Computed properties of Nb2TaVSn4Sb4 (I4mm)

This crystal was built from NbVGe2Sb2 (P4mm) by replacing 50% of the V by Ta in an ordered pattern, then replacing Ge by Sn.

Method
VASP relaxed the cell in r2SCAN, with PBE PAW potentials (V_sv, Nb_sv, Sn_d, Sb, Ta_pv), a 500 eV cutoff, Gaussian smearing of 0.1 eV. A copy was also relaxed with PBEsol (VASP) and the machine-learned potential PET-OMat-S.

Computing times, on virtual CPUs of a shared Intel Xeon server
Method | k-points | One run
r2SCAN (VASP) | 6×6×6 | not given
PBEsol (VASP) | 6×6×6 | not given
MGGAC (VASP) | 6×6×6 | not given
PET-OMat-S | n/a | under 1 s on 1 CPU
PBEsol+DMFT (w2dynamics) | 6×6×6 | 20 min on 8 CPUs
One run is the wall time to compute the 12-atom cell from scratch, at fixed geometry with those k-points, plus any analysis of its bands, orbitals and charges, which differs between methods. DMFT's k-points and times are for primitive cells, which can have fewer atoms, and one run covers its bands and all the iterations of its loop.

The density of states is a broadened average over interpolated bands, and can be 20% or more from the value at the Fermi level itself.

Structure
{"space_group": "I4mm (No. 107)", "abc_angstrom": [5.574, 5.574, 16.66], "angles": [90, 90, 90], "sites": [["Ta", "2a", 0, 0, 0.2537], ["V", "2a", 0, 0, 0.7516], ["Sn", "8c", 0.2509, 0.2509, 0.1241], ["Nb", "4b", 0, 0.5, 0.4918], ["Sb", "4b", 0, 0.5, 0.3154], ["Sb", "2a", 0, 0, 0.4286], ["Sb", "2a", 0, 0, 0.9242]]}

Properties
Property | Method and value
Formation energy (eV/atom) | r2SCAN gives −0.038, PBEsol gives −0.087, PET-OMat-S gives −0.019
Volume per atom (Å³) | r2SCAN gives 21.57, PBEsol gives 21.02, PET-OMat-S gives 21.93
Bulk modulus (GPa) | PET-OMat-S gives 100
Density of states within 0.4 eV of E_F (states/eV per atom) | r2SCAN gives 0.32, PBEsol gives 0.39

It has no band gap in r2SCAN, and the states at the Fermi level are mainly V d and Nb d. Dynamical mean-field theory (PBEsol+DMFT in w2dynamics; U = 3 eV and J = 0.48 eV on Nb d; U = 4.9 eV and J = 0.64 eV on V d; a static U of 2 eV on Sb p) describes the paramagnet at 600 K. Such results depend on U and J, and some true Mott insulators stay metals. The paramagnet is a Fermi liquid. It has a mass enhancement of 1.3 and unscreened d moments of up to 0.8 μB.

Stability
At 0 K, PET-OMat-S finds no imaginary vibration in a supercell of 48 atoms.